Relaxed structures: IrCo6Pt

One point defect at a time was put into IrCo6Pt: Co vacancy (site 3 of 3); Co-on-Ir antisite; Pt vacancy. The perfect cell has 32 atoms. Its lattice was held, and the atoms relaxed.

A neutral Co vacancy (site 3 of 3) in IrCo6Pt (Pmmm), 32-atom cell, spin-polarized, relaxed in PBEsol:
{"group": "Fmmm", "cell": {"a": 10.351, "b": 10.394, "c": 13.802}, "sites": [["Co", "4a", 0, 0, 0], ["Co", "8e", 0.25, 0.25, 0], ["Co", "8g", 0.2448, 0, 0], ["Co", "8h", 0, 0.2451, 0], ["Co", "32p", 0.1223, 0.1203, 0.3888], ["Co", "32p", 0.1242, 0.122, 0.1173], ["Ir", "8d", 0.25, 0, 0.25], ["Ir", "8i", 0, 0, 0.2538], ["Pt", "8c", 0, 0.25, 0.25], ["Pt", "8f", 0.25, 0.25, 0.25]]}

A neutral Co-on-Ir antisite in IrCo6Pt (Pmmm), 32-atom cell, spin-polarized, relaxed in PBEsol:
{"group": "Fmmm", "cell": {"a": 10.351, "b": 10.394, "c": 13.802}, "sites": [["Co", "4a", 0, 0, 0], ["Co", "8c", 0, 0.25, 0.25], ["Co", "8d", 0.25, 0, 0.25], ["Co", "8f", 0.25, 0.25, 0.25], ["Co", "8i", 0, 0, 0.25], ["Co", "32p", 0.1235, 0.1211, 0.1328], ["Co", "32p", 0.1248, 0.1231, 0.366], ["Ir", "4b", 0, 0, 0.5], ["Ir", "8g", 0.2467, 0, 0], ["Pt", "8e", 0.25, 0.25, 0], ["Pt", "8h", 0, 0.2454, 0]]}

A neutral Pt vacancy in IrCo6Pt (Pmmm), 32-atom cell, spin-polarized, relaxed in PBEsol:
{"group": "Fmmm", "cell": {"a": 10.351, "b": 10.394, "c": 13.802}, "sites": [["Co", "8c", 0, 0.25, 0.25], ["Co", "8d", 0.25, 0, 0.25], ["Co", "8f", 0.25, 0.25, 0.25], ["Co", "8i", 0, 0, 0.2485], ["Co", "32p", 0.1233, 0.1266, 0.1326], ["Co", "32p", 0.1253, 0.1262, 0.3662], ["Ir", "8e", 0.25, 0.25, 0], ["Ir", "8h", 0, 0.2429, 0], ["Pt", "4b", 0, 0, 0.5], ["Pt", "8g", 0.2381, 0, 0]]}
